Monoclinic Zr5Nb3 from first principles

This crystal was derived from Ti5Nb3 (Pm; itself made from Ti by substitution) by replacing Ti by Zr.

Structure relaxed by LDA in the program VASP. Also run on that structure: r2SCAN (VASP).

Computing times, on virtual CPUs of a shared server
Method | k-points | One run
LDA (VASP) | 7×13×4 | 2.2 min on 6 CPUs
r2SCAN (VASP) | 7×13×4 | 3.8 min on 12 CPUs
One run is the wall time to compute the 8-atom cell from scratch, at fixed geometry with those k-points, plus any analysis of its bands, orbitals and charges, which differs between methods.

A machine-learned potential finds that this structure, once disturbed, distorts and gains at least 49 meV per atom. The density of states is a broadened average over interpolated bands, and can be 20% or more from the value at the Fermi level itself.

Property | LDA | r2SCAN
Formation energy (eV/atom) | 0.157 | n/a
Volume per atom (Å³) | 19.85 | n/a
Density of states at E_F (states/eV per atom) | 1.28 | 1.16

It has no band gap in LDA, and the states at the Fermi level are mainly Zr d and Nb d. The machine-learned potential SevenNet-0 has no result, as it relaxes the crystal to another structure.

In LDA it is unstable against its elements.

The crystal is monoclinic (Pm). Its primitive cell in extended XYZ format, in Å:
8
Lattice="5.512 0 0.0155 0 2.8534 0 0.0275 0 10.0941" pbc="T T T"
Zr 2.033 1.427 1.362
Zr 0.813 0 8.764
Zr 4.796 0 1.373
Zr 4.818 0 6.249
Zr 3.504 1.427 8.814
Nb 0.693 0 3.822
Nb 2.086 1.427 6.21
Nb 3.415 1.427 3.845